Relaxed structures: Ca2Cd6SiGe

A uniaxial stress strained Ca2Cd6SiGe along [001]. Positive strain is tensile. The atoms and the rest of the lattice relaxed, so that the only stress is the imposed one.

Ca2Cd6SiGe (P4mm), relaxed in PBEsol (VASP):
{"group": "P4mm", "cell": {"a": 6.185, "c": 6.008}, "sites": [["Ca", "2c", 0, 0.5, 0.0027], ["Cd", "1a", 0, 0, 0.8057], ["Cd", "1b", 0.5, 0.5, 0.2024], ["Cd", "4d", 0.2473, 0.2473, 0.497], ["Ge", "1b", 0.5, 0.5, 0.7723], ["Si", "1a", 0, 0, 0.2261]]}

Ca2Cd6SiGe (P4mm), -0.8% uniaxial strain along [001], relaxed in PBEsol (VASP):
{"group": "P4mm", "cell": {"a": 6.203, "c": 5.961}, "sites": [["Ca", "2c", 0, 0.5, 0.0025], ["Cd", "1a", 0, 0, 0.8054], ["Cd", "1b", 0.5, 0.5, 0.2029], ["Cd", "4d", 0.2473, 0.2473, 0.4971], ["Ge", "1b", 0.5, 0.5, 0.7711], ["Si", "1a", 0, 0, 0.2274]]}

Ca2Cd6SiGe (P4mm), -1.6% uniaxial strain along [001], relaxed in PBEsol (VASP):
{"group": "P4mm", "cell": {"a": 6.221, "c": 5.912}, "sites": [["Ca", "2c", 0, 0.5, 0.0021], ["Cd", "1a", 0, 0, 0.8049], ["Cd", "1b", 0.5, 0.5, 0.2037], ["Cd", "4d", 0.2473, 0.2473, 0.4971], ["Ge", "1b", 0.5, 0.5, 0.7702], ["Si", "1a", 0, 0, 0.2285]]}

Ca2Cd6SiGe (P4mm), -2.4% uniaxial strain along [001], relaxed in PBEsol (VASP):
{"group": "P4mm", "cell": {"a": 6.238, "c": 5.864}, "sites": [["Ca", "2c", 0, 0.5, 0.0019], ["Cd", "1a", 0, 0, 0.8043], ["Cd", "1b", 0.5, 0.5, 0.2044], ["Cd", "4d", 0.2472, 0.2472, 0.4971], ["Ge", "1b", 0.5, 0.5, 0.7693], ["Si", "1a", 0, 0, 0.2295]]}

Ca2Cd6SiGe (P4mm), -2.4% uniaxial strain along [001], other dimensions held, relaxed in PBEsol (VASP):
{"group": "P4mm", "cell": {"a": 6.185, "c": 5.864}, "sites": [["Ca", "2c", 0, 0.5, 0.002], ["Cd", "1a", 0, 0, 0.8051], ["Cd", "1b", 0.5, 0.5, 0.2034], ["Cd", "4d", 0.2473, 0.2473, 0.4972], ["Ge", "1b", 0.5, 0.5, 0.7704], ["Si", "1a", 0, 0, 0.2286]]}
